Na2HfF6 (P-31m)

Na2HfF6 was modelled from Na2ZrF6 (P-31m) by replacing Zr by Hf.

We optimised the atoms and lattice with plane-wave PBEsol in VASP, keeping the symmetry. We then ran the hybrid HSE06 (VASP) on the result. For comparison we relaxed it with the machine-learned potential PET-MAD-S 1.6 and r2SCAN (GPAW).

Computing times, on virtual CPUs of a shared AMD EPYC server
Method | k-points | One run
PBEsol (VASP) | 5×5×5 | not given
r2SCAN (GPAW) | 5×5×5 | 4.2 min on 2 CPUs
MS-B86bl (VASP) | 5×5×5 | not given
DD-r2SCANH (VASP) | 3×3×3 | not given
HSE06 (VASP) | 3×3×3 | not given
HSE06+BSE (VASP) | 4×4×4 | not given
PET-MAD-S 1.6 | n/a | under 1 s on 1 CPU
One run is the wall time to compute the 9-atom cell from scratch, at fixed geometry with those k-points, plus any analysis of its bands, orbitals and charges, which differs between methods. One run of DD-r2SCANH (VASP) leaves out the run for its permittivity. The time of a method with +BSE in its name includes its semilocal bands and screening, but not the run whose gap it borrows.

Property | Method and value
Band gap (eV) | PBEsol gives 7.39, HSE06 gives 9.71, r2SCAN gives 8.33
Formation energy (eV/atom) | PBEsol gives −3.424, PET-MAD-S 1.6 gives −3.670, r2SCAN gives −3.639
Volume per atom (Å³) | PBEsol gives 13.85, PET-MAD-S 1.6 gives 13.64, r2SCAN gives 13.84
Mean static permittivity | PBEsol gives 5.8
Bulk modulus (GPa) | PBEsol gives 45, PET-MAD-S 1.6 gives 49
Harmonic-mean electron mass (m_e) | PBEsol gives 0.573, r2SCAN gives 0.587
Mean electronic permittivity | PBEsol gives 2.06

In PBEsol the valence edge is mainly F p; the conduction edge is mainly F s, Na s and Hf s. The hybrid DD-r2SCANH in the program VASP disagrees on the band gap, giving 13.49 eV. Excitons were added by the Bethe-Salpeter equation (HSE06+BSE, in VASP), on PBEsol bands moved rigidly to the gap of HSE06. In tests, such excitons' binding energies lay up to 35% above those of published calculations. The ions are held still. In a polar crystal their screening weakens the real binding, at times severalfold if it is well under 1 eV. The equation's k-mesh and limited bands can put its refractive index 5% off, or 10% near the absorption edge. HSE06's gap is often 1 to 3 eV too narrow in a wide-gap crystal, and about 1 eV in a thin film, which puts the excitons too low by as much, and an index up to 15% too high. In HSE06+BSE, the lowest direct exciton's binding energy is 3.34 eV, the lowest bright exciton's energy is 6.96 eV and the mean refractive index at 589 nm is 1.50. The binding energy counts from the smallest direct gap, and that exciton is dark or weak.

At 0 K, PBEsol finds no imaginary vibration at the zone centre.

data_Na2HfF6
_symmetry_space_group_name_H-M 'P-31m'
_symmetry_Int_Tables_number 162
_cell_length_a 5.485
_cell_length_b 5.485
_cell_length_c 4.783
_cell_angle_alpha 90
_cell_angle_beta 90
_cell_angle_gamma 120
loop_
_atom_site_label
_atom_site_fract_x
_atom_site_fract_y
_atom_site_fract_z
F1 0 0.2982 0.2601
Na1 0.3333 0.6667 0
Hf1 0 0 0.5

Na has 6 F at 2.30 Å; Hf has 6 F at 2.00 Å.